Crystal record: AgSbF4 (Cmmm)

The starting structure is that of MgF2 (P4_2/mnm), with Mg replaced by equal parts of Ag and Sb in one ordered arrangement.

The geometry is from PBEsol (VASP, 520 eV cutoff) under symmetry constraints. Single-point runs followed with G0W0@PBE (ABINIT) and r2SCAN (VASP). Values from the machine-learned potential PET-MAD-S 1.6 follow a separate relaxation.

Computing times, on virtual CPUs of a shared server
Method | k-points | One run
PBEsol (VASP) | 5×5×7 | not given
r2SCAN (VASP) | 5×5×7 | not given
HSE06@PBE (GPAW) | 3×3×4 | 3.4 min on 2 CPUs
G0W0@PBE (ABINIT) | 2×2×3 | not given
PET-MAD-S 1.6 | n/a | under 1 s on 1 CPU
One run is the wall time to compute the 6-atom cell from scratch, at fixed geometry with those k-points, plus any analysis of its bands, orbitals and charges, which differs between methods.

A machine-learned potential finds that this structure, once disturbed, distorts and gains at least 88 meV per atom. The G0W0@PBE k-mesh misses a band edge, which was reached by a step of 0.14 eV along the PBEsol bands.

The crystal is orthorhombic (Cmmm). Its primitive cell in POSCAR format:
AgSbF4
1.0
3.6987 -3.8566 0
3.6987 3.8566 0
0 0 3.6172
F Ag Sb
4 1 1
Direct
0.3236 0.6764 0
0.7874 0.7874 0.5
0.6764 0.3236 0
0.2126 0.2126 0.5
0 0 0
0.5 0.5 0.5

Ag has 6 F at 2.40 to 2.50 Å; Sb has 6 F at 2.13 to 2.26 Å.

At 0 K, PET-MAD-S 1.6 finds it unstable, with imaginary vibration at the zone centre (down to 236i cm⁻¹).

Property | Method and value
Band gap (eV) | PBEsol gives 1.26, G0W0@PBE gives 3.51, r2SCAN gives 1.56
Formation energy (eV/atom) | PBEsol gives −1.753, PET-MAD-S 1.6 gives −1.900
Volume per atom (Å³) | PBEsol gives 17.20, PET-MAD-S 1.6 gives 17.46
Harmonic-mean electron mass (m_e) | PBEsol gives 0.804

In PBEsol the gap is indirect; the valence edge is mainly Ag d and F p.